Relaxed structures: LaTi2B2

In LaTi2B2, every Ti atom was replaced by V, Co or Re. Each began in the structure of LaTi2B2, and the atoms and the lattice relaxed within its symmetry.

LaTi2B2 (I4/mmm), relaxed in LDA (VASP):
{"group": "I4/mmm", "cell": {"a": 3.816, "c": 10.728}, "sites": [["B", "4e", 0, 0, 0.3668], ["La", "2a", 0, 0, 0], ["Ti", "4d", 0, 0.5, 0.25]]}

LaTi2B2 (I4/mmm), relaxed in OFR2 (VASP):
{"group": "I4/mmm", "cell": {"a": 3.902, "c": 11.007}, "sites": [["B", "4e", 0, 0, 0.3588], ["La", "2a", 0, 0, 0], ["Ti", "4d", 0, 0.5, 0.25]]}

LaV2B2 (I4/mmm), relaxed in PBEsol (GPAW):
{"group": "I4/mmm", "cell": {"a": 3.665, "c": 11.132}, "sites": [["B", "4e", 0, 0, 0.3561], ["La", "2a", 0, 0, 0], ["V", "4d", 0, 0.5, 0.25]]}

LaV2B2 (I4/mmm), relaxed in LDA (VASP):
{"group": "I4/mmm", "cell": {"a": 3.619, "c": 11.081}, "sites": [["B", "4e", 0, 0, 0.3569], ["La", "2a", 0, 0, 0], ["V", "4d", 0, 0.5, 0.25]]}

LaV2B2 (I4/mmm), relaxed in OFR2 (VASP):
{"group": "I4/mmm", "cell": {"a": 3.683, "c": 11.203}, "sites": [["B", "4e", 0, 0, 0.3541], ["La", "2a", 0, 0, 0], ["V", "4d", 0, 0.5, 0.25]]}

LaCo2B2 (I4/mmm), relaxed in r2SCAN (VASP):
{"group": "I4/mmm", "cell": {"a": 3.583, "c": 10.256}, "sites": [["B", "4e", 0, 0, 0.3312], ["Co", "4d", 0, 0.5, 0.25], ["La", "2a", 0, 0, 0]]}

LaCo2B2 (I4/mmm), relaxed in PBEsol (GPAW):
{"group": "I4/mmm", "cell": {"a": 3.565, "c": 10.123}, "sites": [["B", "4e", 0, 0, 0.3347], ["Co", "4d", 0, 0.5, 0.25], ["La", "2a", 0, 0, 0]]}

LaCo2B2 (I4/mmm), relaxed in LDA (VASP):
{"group": "I4/mmm", "cell": {"a": 3.532, "c": 10.053}, "sites": [["B", "4e", 0, 0, 0.3338], ["Co", "4d", 0, 0.5, 0.25], ["La", "2a", 0, 0, 0]]}

LaCo2B2 (I4/mmm), relaxed in OFR2 (VASP):
{"group": "I4/mmm", "cell": {"a": 3.571, "c": 10.16}, "sites": [["B", "4e", 0, 0, 0.3336], ["Co", "4d", 0, 0.5, 0.25], ["La", "2a", 0, 0, 0]]}

LaRe2B2 (I4/mmm), relaxed in PBEsol (GPAW):
{"group": "I4/mmm", "cell": {"a": 4.074, "c": 10.074}, "sites": [["B", "4e", 0, 0, 0.3117], ["La", "2a", 0, 0, 0], ["Re", "4d", 0, 0.5, 0.25]]}

LaRe2B2 (I4/mmm), relaxed in LDA (VASP):
{"group": "I4/mmm", "cell": {"a": 4.07, "c": 9.968}, "sites": [["B", "4e", 0, 0, 0.3114], ["La", "2a", 0, 0, 0], ["Re", "4d", 0, 0.5, 0.25]]}

LaRe2B2 (I4/mmm), relaxed in OFR2 (VASP):
{"group": "I4/mmm", "cell": {"a": 4.093, "c": 10.097}, "sites": [["B", "4e", 0, 0, 0.3106], ["La", "2a", 0, 0, 0], ["Re", "4d", 0, 0.5, 0.25]]}

LaCo2B2 (I4/mmm), held on the lattice of LaTi2B2, relaxed in r2SCAN (VASP):
{"group": "I4/mmm", "cell": {"a": 3.935, "c": 11.12}, "sites": [["B", "4e", 0, 0, 0.3117], ["Co", "4d", 0, 0.5, 0.25], ["La", "2a", 0, 0, 0]]}

LaCo2B2 (I4/mmm), held on the lattice of LaTi2B2, relaxed in PBEsol (GPAW):
{"group": "I4/mmm", "cell": {"a": 3.857, "c": 10.823}, "sites": [["B", "4e", 0, 0, 0.3172], ["Co", "4d", 0, 0.5, 0.25], ["La", "2a", 0, 0, 0]]}

LaCo2B2 (I4/mmm), held on the lattice of LaTi2B2, relaxed in LDA (VASP):
{"group": "I4/mmm", "cell": {"a": 3.816, "c": 10.728}, "sites": [["B", "4e", 0, 0, 0.3166], ["Co", "4d", 0, 0.5, 0.25], ["La", "2a", 0, 0, 0]]}

LaCo2B2 (I4/mmm), held on the lattice of LaTi2B2, relaxed in OFR2 (VASP):
{"group": "I4/mmm", "cell": {"a": 3.902, "c": 11.008}, "sites": [["B", "4e", 0, 0, 0.3146], ["Co", "4d", 0, 0.5, 0.25], ["La", "2a", 0, 0, 0]]}
